Monoclinic Mg3Hf2TaN6 from first principles

The starting structure is a calculated one from the Alexandria database (agm004620277).

r2SCAN: meta-GGA DFT (our DFT code), gave the structure
PET-MAD-S 1.6: machine-learned potential, relaxed for itself

Computing times, on virtual CPUs of a shared Intel Xeon server
Method | k-points | One run
r2SCAN (our DFT code) | 10×5×10 | 2.4 min on 2 CPUs
r2SCAN (VASP) | 10×5×10 | not given
v2-sregTM (VASP) | 10×5×10 | not given
r2SCAN+SOC (our DFT code) | 10×5×10 | 3 min on 4 CPUs
HSE06 (our DFT code) | 10×5×10 | 1.7 min on 12 CPUs
PET-MAD-S 1.6 | n/a | under 1 s on 1 CPU
One run is the wall time to compute the 12-atom cell from scratch, at fixed geometry with those k-points, plus any analysis of its bands, orbitals and charges, which differs between methods.

The density of states is a broadened average over interpolated bands, and can be 20% or more from the value at the Fermi level itself.

data_Mg3Hf2TaN6
_symmetry_space_group_name_H-M 'C2/m'
_symmetry_Int_Tables_number 12
_cell_length_a 13.657
_cell_length_b 3.133
_cell_length_c 6.28
_cell_angle_alpha 90
_cell_angle_beta 103.17
_cell_angle_gamma 90
loop_
_atom_site_label
_atom_site_fract_x
_atom_site_fract_y
_atom_site_fract_z
N1 0.1607 0 0.5829
N2 0.1682 0 0.0778
N3 0.4992 0 0.2604
Mg1 0 0 0
Mg2 0.6658 0 0.3317
Hf1 0.3341 0 0.1671
Ta1 0 0 0.5

At 0 K, PET-MAD-S 1.6 finds no imaginary vibration in a supercell of 24 atoms.

Property | r2SCAN | PET-MAD-S 1.6
Formation energy (eV/atom) | −1.523 | −1.565
Volume per atom (Å³) | 10.90 | 10.92
Bulk modulus (GPa) | n/a | 198
Density of states within 0.4 eV of E_F (states/eV per atom) | 0.16 | n/a

It has no band gap in r2SCAN, and the states at the Fermi level are mainly Ta d, Hf d and N p. It has none in HSE06 either.